Crystal record: TaTi5Fe4Cu2 (I4/mmm)

TaTi5Fe4Cu2 was modelled from Zr3Fe2Cu (P4/mmm) by replacing 83.3% of the Zr by Ti in an ordered pattern, then replacing Zr by Ta.

r2SCAN: meta-GGA DFT (VASP), gave the structure
PBEsol: plane-wave DFT (GPAW), relaxed for itself
MACE-MPA-0: machine-learned potential, relaxed for itself
TM: meta-GGA DFT (VASP), at the r2SCAN geometry

Computing times, on virtual CPUs of a shared Intel Xeon server
Method | k-points | One run
r2SCAN (VASP) | 8×8×8 | not given
r2SCAN (GPAW) | 8×8×8 | 27 min on 8 CPUs
PBEsol (GPAW) | 8×8×8 | 6.2 min on 8 CPUs
TM (VASP) | 8×8×8 | not given
MACE-MPA-0 | n/a | under 1 s on 1 CPU
PBEsol+DMFT (w2dynamics) | 8×8×8 | not given
One run is the wall time to compute the 12-atom cell from scratch, at fixed geometry with those k-points, plus any analysis of its bands, orbitals and charges, which differs between methods. DMFT's k-points and times are for primitive cells, which can have fewer atoms, and one run covers its bands and all the iterations of its loop.

The properties listed below are for a state with no moment on Fe. TM is Tao and Mo's meta-GGA, which comes from an expansion of the density matrix. The density of states is a broadened average over interpolated bands, and can be 20% or more from the value at the Fermi level itself. A review of the runs doubts the density of states, as the average over energy may be far from the value at the Fermi level itself, and can even change the other way.

The crystal is tetragonal (I4/mmm). Its primitive cell in POSCAR format:
TaTi5Fe4Cu2
1.0
-2.9563 2.9563 0
-2.9563 -2.9563 0
2.9563 0 9.2348
Fe Cu Ti Ta
4 2 5 1
Direct
0.0816 0.5816 0.1631
0.5816 0.0816 0.1631
0.4184 0.9184 0.8369
0.9184 0.4184 0.8369
0.25 0.75 0.5
0.75 0.25 0.5
0 0 0
0.1619 0.1619 0.3238
0.6628 0.6628 0.3255
0.3372 0.3372 0.6745
0.8381 0.8381 0.6762
0.5 0.5 0

Method | Formation energy (eV/atom) | Volume per atom (Å³) | Bulk modulus (GPa) | Density of states within 0.4 eV of E_F (states/eV per atom)
r2SCAN | −0.119 | 13.45 | n/a | 0.74
PBEsol | −0.282 | 13.23 | n/a | 0.92
MACE-MPA-0 | −0.247 | 13.68 | 152 | n/a
TM | n/a | n/a | n/a | 0.82

It has no band gap in r2SCAN, and the states at the Fermi level are mainly Ti d and Fe d. Dynamical mean-field theory (PBEsol+DMFT in w2dynamics; U = 6.6 eV and J = 0.82 eV on Fe d; U = 3.7 eV and J = 0.57 eV on Ti d) describes the paramagnet at 600 K. Such results depend on U and J. The paramagnet is a Fermi liquid. It has a mass enhancement of 1.3 and no large unscreened d moment.

At 0 K, MACE-MPA-0 finds no imaginary vibration in a supercell of 48 atoms.